Relaxed structures: RbLaIn2Br6

In RbLaIn2Br6, every In atom was replaced by Au or Tl. Each began in the structure of RbLaIn2Br6, and the atoms and the lattice relaxed within its symmetry.

RbLaIn2Br6 (R3), relaxed in r2SCAN:
{"group": "R3", "cell": {"a": 8.344, "c": 20.623}, "sites": [["Br", "9b", 0.0053, 0.3912, 0.2326], ["Br", "9b", 0.0137, 0.7377, 0.4002], ["In", "3a", 0, 0, 0.2887], ["In", "3a", 0, 0, 0.7991], ["La", "3a", 0, 0, 0.4952], ["Rb", "3a", 0, 0, 0.0101]]}

RbLaIn2Br6 (R3), relaxed in PBEsol:
{"group": "R3", "cell": {"a": 8.146, "c": 20.765}, "sites": [["Br", "9b", 0.0056, 0.3804, 0.2308], ["Br", "9b", 0.0223, 0.7385, 0.401], ["In", "3a", 0, 0, 0.2914], ["In", "3a", 0, 0, 0.8025], ["La", "3a", 0, 0, 0.494], ["Rb", "3a", 0, 0, 0.008]]}

RbLaAu2Br6 (R3), unstable to distortion according to a learned potential, relaxed in PBEsol:
{"group": "R3", "cell": {"a": 7.348, "c": 20.111}, "sites": [["Au", "3a", 0, 0, 0.1769], ["Au", "3a", 0, 0, 0.6903], ["Br", "9b", 0.0081, 0.5645, 0.9391], ["Br", "9b", 0.0135, 0.3646, 0.4427], ["La", "3a", 0, 0, 0.511], ["Rb", "3a", 0, 0, 0.9848]]}

RbLaAu2Br6 (R3), held on the lattice of RbLaIn2Br6, relaxed in r2SCAN:
{"group": "R3", "cell": {"a": 8.345, "c": 20.617}, "sites": [["Au", "3a", 0, 0, 0.1381], ["Au", "3a", 0, 0, 0.6718], ["Br", "9b", 0.0051, 0.3739, 0.787], ["Br", "9b", 0.0805, 0.7223, 0.281], ["La", "3a", 0, 0, 0.5223], ["Rb", "3a", 0, 0, 0.9722]]}

RbLaAu2Br6 (R3), held on the lattice of RbLaIn2Br6, relaxed in PBEsol:
{"group": "R3", "cell": {"a": 8.146, "c": 20.768}, "sites": [["Au", "3a", 0, 0, 0.1373], ["Au", "3a", 0, 0, 0.6675], ["Br", "9b", 0.005, 0.3689, 0.7885], ["Br", "9b", 0.0819, 0.7327, 0.2805], ["La", "3a", 0, 0, 0.523], ["Rb", "3a", 0, 0, 0.9738]]}
